Relaxed structures: Hf2ZrS6

Biaxial strain was applied to a sheet of Hf2ZrS6 in its plane. Positive strain is tensile. Only the atoms relaxed in the strained cells.

A sheet of Hf2ZrS6, -2% biaxial strain in its plane, relaxed in PBEsol (VASP):
9
Lattice="3.5345 0 0 -1.7672 9.1754 0 0 0 15.9203" pbc="T T F"
S 1.767 1.042 6.477
S 0 4.074 6.488
S 1.767 7.117 6.479
Zr 0 0 7.96
Hf 1.767 3.064 7.965
Hf 0 6.111 7.956
S 0 2.058 9.441
S 1.767 5.102 9.433
S 0 8.134 9.444

A sheet of Hf2ZrS6, -1% biaxial strain in its plane, relaxed in PBEsol (VASP):
9
Lattice="3.5705 0 0 -1.7853 9.269 0 0 0 15.9203" pbc="T T F"
S 1.785 1.053 6.494
S 0 4.116 6.504
S 1.785 7.19 6.495
Zr 0 0 7.96
Hf 1.785 3.096 7.965
Hf 0 6.173 7.956
S 0 2.079 9.425
S 1.785 5.153 9.417
S 0 8.216 9.427

A sheet of Hf2ZrS6, +1% biaxial strain in its plane, relaxed in PBEsol (VASP):
9
Lattice="3.6427 0 0 -1.8213 9.4562 0 0 0 15.9203" pbc="T T F"
S 1.821 1.074 6.528
S 0 4.199 6.537
S 1.821 7.334 6.528
Zr 0 0 7.96
Hf 1.821 3.159 7.965
Hf 0 6.297 7.955
S 0 2.122 9.392
S 1.821 5.257 9.383
S 0 8.382 9.392

A sheet of Hf2ZrS6, +2% biaxial strain in its plane, relaxed in PBEsol (VASP):
9
Lattice="3.6787 0 0 -1.8394 9.5499 0 0 0 15.9203" pbc="T T F"
S 1.839 1.086 6.546
S 1.839 7.407 6.546
S 0 4.24 6.554
Zr 0 0 7.96
Hf 1.839 3.19 7.966
Hf 0 6.359 7.955
S 0 2.143 9.375
S 1.839 5.309 9.366
S 0 8.464 9.374
